Crystal record: FeCo2Rh (I-4m2)

This crystal was derived from FeIr2Rh (I-4m2) by replacing Ir by Co.

PBEsol: plane-wave DFT (VASP), gave the structure
HSE06: hybrid DFT (our DFT code), at the PBEsol geometry

Computing times, on virtual CPUs of a shared AMD EPYC server
Method | k-points | One run
PBEsol (VASP) | 13×13×13 | not given
v2-sregTM (VASP) | 13×13×13 | not given
r2SCAN (our DFT code) | 13×13×13 | 95 s on 1 CPU
HSE06 (our DFT code) | 11×11×11 | 94 s on 12 CPUs
HISS (our DFT code) | 11×11×11 | 69 s on 12 CPUs
PBEsol+DMFT (w2dynamics) | 18×18×18 | not given
One run is the wall time to compute the 4-atom cell from scratch, at fixed geometry with those k-points, plus any analysis of its bands, orbitals and charges, which differs between methods. DMFT's k-points and times are for primitive cells, which can have fewer atoms, and one run covers its bands and all the iterations of its loop.

The anisotropy is the energy with the spins across an axis, as a mean over such directions, less that with them along it. Here that axis is the crystal's main axis of symmetry. It is the spin-orbit part alone, with no dipolar or shape energy, for a perfectly ordered crystal at 0 K, from the magnetic force theorem on a finer k-mesh than the one listed (in the first method, 25×25×25). In tests on 17 metals, PBEsol gave the measured sign for 16, but came within a factor of two for only 10. HSE06 tends to make a metal's bands too wide and its moments too large, so a GGA is often nearer to measurement. Bulk FeCo2Rh was computed with parallel spins. At its relaxed geometry under PBEsol, the lower of two antiparallel starts ends within 15 meV per magnetic atom, so the true order is left open.

Formation energy (eV/atom): PBEsol gives 0.057
Spin moment per atom (μB): PBEsol gives 1.47, HSE06 gives 2.01
Volume per atom (Å³): PBEsol gives 11.46
Magnetocrystalline anisotropy (positive for an easy axis), in meV/atom: PBEsol gives −0.054

It has no band gap in PBEsol, and the states at the Fermi level are mainly Co d and Rh d. It has none in HSE06 or HISS either. LDA in our DFT code disagrees on the spin moment per atom, giving 0.79 μB. Dynamical mean-field theory (PBEsol+DMFT in w2dynamics; U = 7.3 eV and J = 0.88 eV on Co d; U = 6.6 eV and J = 0.82 eV on Fe d; U = 4.5 eV and J = 0.67 eV on Rh d) describes the paramagnet at 600 K. Such results depend on U and J. The paramagnet is a bad metal, in which d electrons of Fe scatter too strongly to form quasiparticles, so it has no mass enhancement. It has unscreened d moments of up to 1.8 μB.

At 0 K, PBEsol in our DFT code finds no imaginary vibration at the zone centre, though the machine-learned potential SevenNet-l3i5 finds it unstable, with imaginary vibration in a supercell of 32 atoms (down to 107i cm⁻¹). In PBEsol it is unstable against its elements.

The crystal is tetragonal (I-4m2). Its primitive cell in fractional coordinates:
a, b, c = 4.388, 4.388, 4.388 Å; α, β, γ = 131.94°, 131.94°, 70.32°
Fe 0 0 0
Rh 0.25 0.75 0.5
Co 0.5 0.5 0
Co 0.75 0.25 0.5